Relaxed structures: Ga4AlAs5

Films of Ga4AlAs5 with (100) faces were cut to different thicknesses. Each has the bulk's composition, and bare surfaces. Indices refer to the conventional cell of the ordered crystal (I-4). On the cubic axes of the simpler crystal in which Al and Ga aren't told apart, (100) is of the type {310}. The in-plane lattice was held at the bulk's, and all atoms relaxed.

Ga4AlAs5 (I-4), relaxed in PBE (GPAW):
{"group": "I-4", "cell": {"a": 9.11, "c": 5.761}, "sites": [["Al", "2d", 0, 0.5, 0.75], ["As", "2a", 0, 0, 0], ["As", "8g", 0.0995, 0.6991, 0.5012], ["Ga", "8g", 0.1001, 0.2001, 0.2502]]}

The (100) surface of Ga4AlAs5 (I-4), 4.5 Å film, relaxed in PBE (GPAW):
10
Lattice="9.1098 0 0 0 5.761 0 0 0 16.6336" pbc="T T F"
As 1.279 5.421 6.352
As 7.679 2.775 6.969
Ga 1.003 1.866 7.356
Ga 2.826 4.314 7.842
As 4.555 2.782 8.317
Al 0 4.472 8.317
Ga 6.283 4.314 8.792
Ga 8.106 1.866 9.278
As 1.431 2.775 9.665
As 7.831 5.421 10.281

The (100) surface of Ga4AlAs5 (I-4), 9.1 Å film, relaxed in PBE (GPAW):
20
Lattice="9.1098 0 0 0 5.761 0 0 0 21.1755" pbc="T T F"
Ga 2.251 3.929 6.109
As 8.779 2.364 6.666
As 1.315 0.497 7.286
Ga 6.695 1.788 7.929
As 4.525 3.029 8.015
Al 0.028 4.302 8.405
Ga 2.769 1.544 9.086
As 7.249 5.608 9.349
Ga 5.28 4.231 10.092
As 1.031 2.953 10.24
As 3.523 0.072 10.936
Ga 8.385 1.351 11.083
As 6.416 2.727 11.827
Ga 1.786 4.425 12.089
Al 4.527 1.421 12.771
As 0.03 0.148 13.161
Ga 6.969 4.668 13.247
As 3.24 3.378 13.889
As 4.886 5.245 14.51
Ga 2.304 1.048 15.066

The (100) surface of Ga4AlAs5 (I-4), 13.6 Å film, relaxed in PBE (GPAW):
30
Lattice="9.1098 0 0 0 5.761 0 0 0 25.7174" pbc="T T F"
Ga 2.31 3.899 6.098
As 8.814 2.361 6.628
As 1.369 0.503 7.275
Ga 6.697 1.797 7.857
As 4.503 2.983 8.052
Al 0.048 4.327 8.347
Ga 2.755 1.498 9.166
As 7.245 5.623 9.274
Ga 5.326 4.234 10.069
As 0.986 2.963 10.194
As 3.619 0.018 11.016
Ga 8.238 1.458 11.004
As 6.343 2.857 11.897
Ga 1.849 4.357 12.041
As 0 0.044 12.859
Al 4.555 1.415 12.859
Ga 7.261 4.357 13.677
As 2.767 2.857 13.82
As 5.491 0.018 14.701
Ga 0.871 1.458 14.714
As 8.123 2.963 15.524
Ga 3.783 4.234 15.649
As 1.864 5.623 16.443
Ga 6.354 1.498 16.552
Al 9.061 4.327 17.37
As 4.607 2.983 17.665
Ga 2.413 1.797 17.86
As 7.741 0.503 18.442
As 0.296 2.361 19.089
Ga 6.8 3.899 19.619

The (100) surface of Ga4AlAs5 (I-4), 18.2 Å film, relaxed in PBE (GPAW):
40
Lattice="9.1098 0 0 0 5.761 0 0 0 30.2592" pbc="T T F"
Ga 2.319 3.895 6.101
As 8.809 2.353 6.607
As 1.364 0.494 7.258
Ga 6.698 1.797 7.847
As 4.513 2.992 8.061
Al 0.041 4.315 8.33
Ga 2.758 1.495 9.142
As 7.247 5.623 9.262
Ga 5.339 4.241 10.084
As 0.98 2.945 10.171
As 3.61 0.024 10.999
Ga 8.241 1.434 11.007
As 6.373 2.862 11.911
Ga 1.829 4.36 12
Al 4.563 1.436 12.823
As 9.099 0.021 12.873
As 2.764 2.878 13.77
Ga 7.269 4.32 13.751
As 5.458 0.02 14.661
Ga 0.911 1.464 14.677
As 8.207 2.901 15.598
Ga 3.644 4.344 15.583
Ga 6.396 1.439 16.508
As 1.791 5.759 16.489
As 4.566 2.901 17.386
Al 9.102 4.316 17.436
Ga 2.726 1.479 18.259
As 7.292 5.742 18.348
As 0.945 2.905 19.26
Ga 5.424 4.315 19.252
As 3.575 0.064 20.088
Ga 8.326 1.361 20.175
As 6.418 2.742 20.997
Ga 1.797 4.376 21.118
Al 4.514 1.435 21.929
As 0.042 0.111 22.198
Ga 6.966 4.677 22.412
As 3.19 3.375 23.001
As 4.856 5.233 23.652
Ga 2.236 1.015 24.158
